Computed properties of Tl2BiSbTe4 (C2/m)

The starting structure is that of TlBiTe2 (R-3m), with half of the Bi replaced by Sb in one ordered arrangement.

Method
The geometry is from PBEsol (420 eV cutoff) under symmetry constraints. Single-point runs followed with the hybrid HSE06 and r2SCAN. Values from the machine-learned potential PET-OMat-S follow a separate relaxation.

Computing times, on virtual CPUs of a shared Intel Xeon (Granite Rapids) server
Method | k-points | One run
PBEsol | 6×4×4 | 2.1 min on 1 CPU
r2SCAN | 6×4×4 | 2.3 min on 1 CPU
HSE06 | 4×2×2 | 3.5 min on 2 CPUs
PET-OMat-S | n/a | under 1 s on 1 CPU
One run is the wall time to compute the 8-atom cell from scratch, at fixed geometry with those k-points, plus any analysis of its bands, orbitals and charges, which differs between methods.

Spin-orbit coupling is left out of the properties listed below, though the crystal holds Bi, Te and Tl.

Structure
data_Tl2BiSbTe4
_symmetry_space_group_name_H-M 'C2/m'
_symmetry_Int_Tables_number 12
_cell_length_a 15.586
_cell_length_b 4.458
_cell_length_c 7.723
_cell_angle_alpha 90
_cell_angle_beta 99.48
_cell_angle_gamma 90
loop_
_atom_site_label
_atom_site_fract_x
_atom_site_fract_y
_atom_site_fract_z
Sb1 0 0 0.5
Te1 0.1139 0 0.8644
Te2 0.6119 0 0.3774
Tl1 0.2464 0 0.2489
Bi1 0 0.5 0

Tl has 6 Te at 3.32 to 3.33 Å; Bi has 6 Te at 3.14 Å; Sb has 6 Te at 3.07 Å.

Properties
Property | Method and value
Band gap (eV) | PBEsol gives 0.07, HSE06 gives 0.39, r2SCAN gives 0.29
Formation energy (eV/atom) | PBEsol gives −0.236, PET-OMat-S gives −0.270
Volume per atom (Å³) | PBEsol gives 33.08, PET-OMat-S gives 35.86
Bulk modulus (GPa) | PET-OMat-S gives 27

The PBEsol gap is so narrow that the bands may be crossed or inverted.

Stability
At 0 K, PET-OMat-S finds no imaginary vibration in a supercell of 64 atoms.